Crystal record: SrTiO2Te (P4/mmm)

SrTiO2Te was modelled from SrVO2S (P4/mmm; itself made from SrVO3 by substitution) by replacing V by Ti, then replacing S by Te.

How was it computed?
Structure relaxed by PBEsol in the program ABINIT. Also run on that structure: G0W0@PBE (VASP) and all-electron PBE+U (Elk; U - J of 2.5 eV on Ti 3d in the fully localised limit and Gaussian smearing of 0.02 eV).

Computing times, on virtual CPUs of a shared server
Method | k-points | One run
PBEsol (ABINIT) | 7×7×6 | 2.2 min on 8 CPUs
PBE+U (Elk) | 7×7×6 | not given
mBJ (VASP) | 7×7×6 | not given
HSEsol (VASP) | 4×4×3 | not given
G0W0@PBE (VASP) | 3×3×3 | not given
One run is the wall time to compute the 5-atom cell from scratch, at fixed geometry with those k-points, plus any analysis of its bands, orbitals and charges, which differs between methods.

A machine-learned potential finds that this structure, once disturbed, distorts and gains at least 551 meV per atom. The G0W0@PBE gap is rough, as its k-mesh is coarse. Spin-orbit coupling is left out of the properties listed below, though the crystal holds Te.

Where are the atoms?
The crystal is tetragonal (P4/mmm). Its primitive cell in extended XYZ format, in Å:
5
Lattice="4.1095 0 0 0 4.1095 0 0 0 5.4285" pbc="T T T"
O 2.055 0 2.714
O 0 2.055 2.714
Te 2.055 2.055 0
Ti 2.055 2.055 2.714
Sr 0 0 0

What is known of its stability?
At 0 K, PBEsol in the program GPAW finds it unstable, with imaginary vibration at the zone centre (down to 460i cm⁻¹).

What does the calculation predict?
Property | Method and value
Band gap (eV) | PBEsol gives 0.55, G0W0@PBE gives 1.34, PBE+U gives 0.76
Formation energy (eV/atom) | PBEsol gives −1.904
Volume per atom (Å³) | PBEsol gives 18.34
Harmonic-mean electron mass (m_e) | PBE+U gives 0.335

In PBEsol the gap is direct; the valence edge is mainly O p and Te p; the conduction edge is mainly Ti d. mBJ in the program VASP disagrees on the harmonic-mean electron mass, giving 0.179 m_e. Local-orbital PBEsol in the program PySCF disagrees on the harmonic-mean electron mass, giving 0.233 m_e.